Relaxed structures: ZrTiN2

The amount of Mo in ZrTiN2 was varied, by putting it in place of one Zr atom (site 4 of 4) in cells of 32 and 16 atoms. In each cell the atoms and the lattice relaxed.

Mo substituting for Zr (site 4 of 4) in ZrTiN2 (P4mm), 12.5% Mo, relaxed in r2SCAN:
32
Lattice="-3.1246 3.1246 0 -3.1246 -3.1246 0 3.1246 0 17.6493" pbc="T T T"
Mo -1.562 -1.562 0.157
Zr -3.125 0 2.165
Zr 0 0 2.165
N -1.562 1.562 2.236
N -1.562 -1.562 2.374
Ti -1.562 -1.562 4.416
N -3.125 0 4.402
N 0 0 4.402
Ti -1.562 1.562 4.435
N -1.562 -1.562 6.592
Zr -3.125 0 6.641
Zr 0 0 6.641
N -1.562 1.562 6.643
Ti -1.562 -1.562 8.805
Ti -1.562 1.562 8.836
N -3.125 0 8.859
N 0 0 8.859
N -1.562 1.562 11.045
N -1.562 -1.562 11.057
Zr -3.125 0 11.076
Zr 0 0 11.076
Ti -1.562 -1.562 13.333
N -3.125 0 13.301
N 0 0 13.301
Ti -1.562 1.562 13.298
N -1.562 -1.562 15.351
Ti -3.125 0 15.359
Ti 0 0 15.359
N -1.562 1.562 15.415
Zr -1.562 -1.562 17.509
N -3.125 0 17.464
N 0 0 17.464

Mo substituting for Zr (site 4 of 4) in ZrTiN2 (P4mm), 12.5% Mo, relaxed in PBEsol:
32
Lattice="-3.1056 3.1056 0 -3.1056 -3.1056 0 3.1056 0 17.4812" pbc="T T T"
N -1.553 -1.553 2.235
Zr -3.106 0 2.164
Zr 0 0 2.164
N -1.553 1.553 2.177
Ti -1.553 1.553 4.347
Ti -1.553 -1.553 4.414
N -3.106 0 4.359
N 0 0 4.359
N -1.553 -1.553 6.561
Zr -3.106 0 6.571
Zr 0 0 6.571
N -1.553 1.553 6.587
Ti -1.553 -1.553 8.729
N -3.106 0 8.775
N 0 0 8.775
Ti -1.553 1.553 8.809
N -1.553 -1.553 10.95
Zr -3.106 0 10.976
Zr 0 0 10.976
N -1.553 1.553 10.98
Ti -1.553 -1.553 13.208
N -3.106 0 13.192
N 0 0 13.192
Ti -1.553 1.553 13.161
N -1.553 -1.553 15.217
Ti -3.106 0 15.235
Ti 0 0 15.235
N -1.553 1.553 15.248
Zr -1.553 -1.553 17.362
N -3.106 0 17.36
N 0 0 17.36
Mo -1.553 1.553 17.414

Mo substituting for Zr (site 4 of 4) in ZrTiN2 (P4mm), 12.5% Mo, relaxed in HSE06:
32
Lattice="-3.105 3.105 0 -3.105 -3.105 0 3.105 0 17.5718" pbc="T T T"
Mo -1.552 -1.552 0.181
Zr -3.105 0 2.148
Zr 0 0 2.148
N -1.552 1.552 2.229
N -1.552 -1.552 2.389
Ti -1.552 -1.552 4.394
N -3.105 0 4.381
N 0 0 4.381
Ti -1.552 1.552 4.429
N -1.552 -1.552 6.547
Zr -3.105 0 6.614
Zr 0 0 6.614
N -1.552 1.552 6.621
Ti -1.552 -1.552 8.753
N -3.105 0 8.822
N 0 0 8.822
Ti -1.552 1.552 8.791
N -1.552 -1.552 11.009
Zr -3.105 0 11.028
Zr 0 0 11.028
N -1.552 1.552 10.986
N -3.105 0 13.244
N 0 0 13.244
Ti -1.552 1.552 13.222
Ti -1.552 -1.552 13.288
N -1.552 -1.552 15.281
Ti -3.105 0 15.292
Ti 0 0 15.292
N -1.552 1.552 15.345
Zr -1.552 -1.552 17.424
N -3.105 0 17.386
N 0 0 17.386

Mo substituting for Zr (site 4 of 4) in ZrTiN2 (P4mm), 25% Mo, relaxed in r2SCAN:
16
Lattice="3.1117 0 0 0 3.1117 0 0 0 17.5577" pbc="T T T"
Zr 0 0 2.084
N 1.556 1.556 2.225
N 0 0 4.344
Ti 1.556 1.556 4.386
Zr 0 0 6.587
N 1.556 1.556 6.586
N 0 0 8.815
Ti 1.556 1.556 8.8
Zr 0 0 11.041
N 1.556 1.556 11.024
N 0 0 13.278
Ti 1.556 1.556 13.27
N 1.556 1.556 15.328
Ti 0 0 15.354
N 0 0 17.414
Mo 1.556 1.556 17.482

Mo substituting for Zr (site 4 of 4) in ZrTiN2 (P4mm), 25% Mo, relaxed in PBEsol:
16
Lattice="3.0898 0 0 0 3.0898 0 0 0 17.4307" pbc="T T T"
Zr 0 0 2.085
N 1.545 1.545 2.196
N 0 0 4.314
Ti 1.545 1.545 4.353
Zr 0 0 6.538
N 1.545 1.545 6.543
Ti 1.545 1.545 8.74
N 0 0 8.751
N 1.545 1.545 10.941
Zr 0 0 10.963
N 0 0 13.181
Ti 1.545 1.545 13.167
Ti 0 0 15.235
N 1.545 1.545 15.224
N 0 0 17.296
Mo 1.545 1.545 17.352

Mo substituting for Zr (site 4 of 4) in ZrTiN2 (P4mm), 25% Mo, relaxed in HSE06:
16
Lattice="3.0899 0 0 0 3.0899 0 0 0 17.4957" pbc="T T T"
Mo 1.545 1.545 0.046
Zr 0 0 2.034
N 1.545 1.545 2.31
N 0 0 4.331
Ti 1.545 1.545 4.349
N 1.545 1.545 6.511
Zr 0 0 6.58
Ti 1.545 1.545 8.72
N 0 0 8.792
Zr 0 0 11.005
N 1.545 1.545 10.957
N 0 0 13.234
Ti 1.545 1.545 13.216
Ti 0 0 15.296
N 1.545 1.545 15.293
N 0 0 17.293
